La2PtMgN (P4/mmm)

This crystal was built from La2PtNiN (P4/mmm) by replacing Ni by Mg.

How was it computed?
We optimised the atoms and lattice with plane-wave r2SCAN in our DFT code, keeping the symmetry. For comparison we relaxed it with the hybrid HSE06 (our DFT code), PBEsol (our DFT code) and the machine-learned potential PET-OMat-S.

Computing times, on virtual CPUs of a shared AMD EPYC server
Method | k-points | One run
r2SCAN (our DFT code) | 8×8×11 | 58 s on 1 CPU
r2SCAN (VASP) | 8×8×11 | not given
PBEsol (our DFT code) | 8×8×11 | 41 s on 1 CPU
MS-B86bl (VASP) | 8×8×11 | not given
r2SCAN (our DFT code, second run) | 8×8×11 | 35 s on 1 CPU
HSE06 (our DFT code) | 7×7×9 | 57 s on 4 CPUs
PET-OMat-S | n/a | under 1 s on 1 CPU
One run is the wall time to compute the 5-atom cell from scratch, at fixed geometry with those k-points, plus any analysis of its bands, orbitals and charges, which differs between methods.

A machine-learned potential finds that this structure, once disturbed, distorts and gains at least 58 meV per atom. HSE06 tends to make a metal's bands too wide and its moments too large, so a GGA is often nearer to measurement. The density of states is a broadened average over interpolated bands, and can be 20% or more from the value at the Fermi level itself.

Where are the atoms?
The crystal is tetragonal, P4/mmm (No. 123), with a = 5.102 Å, c = 4.123 Å. Its sites are N 1b (0, 0, 1/2); Mg 1a (0, 0, 0); La 2e (0, 1/2, 1/2); Pt 1c (1/2, 1/2, 0).

What is known of its stability?
At 0 K, r2SCAN finds no imaginary vibration at the zone centre, though PET-OMat-S finds a vibration that is very soft or unstable.

What does the calculation predict?
Formation energy (eV/atom): r2SCAN gives −1.004, HSE06 gives −0.952, PBEsol gives −0.894, PET-OMat-S gives −0.911
Volume per atom (Å³): r2SCAN gives 21.47, HSE06 gives 21.38, PBEsol gives 20.80, PET-OMat-S gives 21.63
Bulk modulus (GPa): HSE06 gives 90, PBEsol gives 92, PET-OMat-S gives 81
Density of states at E_F (states/eV per atom): r2SCAN gives 0.47, HSE06 gives 0.43, PBEsol gives 0.51
Shear modulus (GPa): HSE06 gives 47, PBEsol gives 47, PET-OMat-S gives 39
Debye temperature from elasticity (K): HSE06 gives 290, PBEsol gives 290, PET-OMat-S gives 267
Highest phonon at Γ (cm⁻¹): r2SCAN gives 613, HSE06 gives 615, PBEsol gives 614, PET-OMat-S gives 591

It has no band gap in r2SCAN. It has none in HSE06 either.